Relaxed structures: FePd2Pt

A uniaxial stress strained FePd2Pt along [010]. Positive strain is tensile. Indices refer to the conventional cell of the ordered crystal (Pmmm). On the tetragonal axes of the simpler crystal in which Fe and Pt aren't told apart, [010] is of the type <001>. The atoms and the rest of the lattice relaxed, so that the only stress is the imposed one.

FePd2Pt (Pmmm), -1.6% uniaxial strain along [010], spin-polarized, relaxed in PBEsol (VASP):
{"group": "Pmmm", "cell": {"a": 2.715, "b": 3.765, "c": 5.494}, "sites": [["Fe", "1a", 0, 0, 0], ["Pd", "2t", 0.5, 0.5, 0.2404], ["Pt", "1c", 0, 0, 0.5]]}

FePd2Pt (Pmmm), -0.8% uniaxial strain along [010], spin-polarized, relaxed in PBEsol (VASP):
{"group": "Pmmm", "cell": {"a": 2.709, "b": 3.796, "c": 5.471}, "sites": [["Fe", "1a", 0, 0, 0], ["Pd", "2t", 0.5, 0.5, 0.2411], ["Pt", "1c", 0, 0, 0.5]]}

FePd2Pt (Pmmm), +0.8% uniaxial strain along [010], spin-polarized, relaxed in PBEsol (VASP):
{"group": "Pmmm", "cell": {"a": 2.696, "b": 3.857, "c": 5.428}, "sites": [["Fe", "1a", 0, 0, 0], ["Pd", "2t", 0.5, 0.5, 0.2422], ["Pt", "1c", 0, 0, 0.5]]}

FePd2Pt (Pmmm), +1.6% uniaxial strain along [010], spin-polarized, relaxed in PBEsol (VASP):
{"group": "Pmmm", "cell": {"a": 2.691, "b": 3.888, "c": 5.408}, "sites": [["Fe", "1a", 0, 0, 0], ["Pd", "2t", 0.5, 0.5, 0.2428], ["Pt", "1c", 0, 0, 0.5]]}

FePd2Pt (Pmmm), +1.6% uniaxial strain along [010], other dimensions held, spin-polarized, relaxed in PBEsol (VASP):
{"group": "Pmmm", "cell": {"a": 2.702, "b": 3.888, "c": 5.449}, "sites": [["Fe", "1a", 0, 0, 0], ["Pd", "2t", 0.5, 0.5, 0.2425], ["Pt", "1c", 0, 0, 0.5]]}
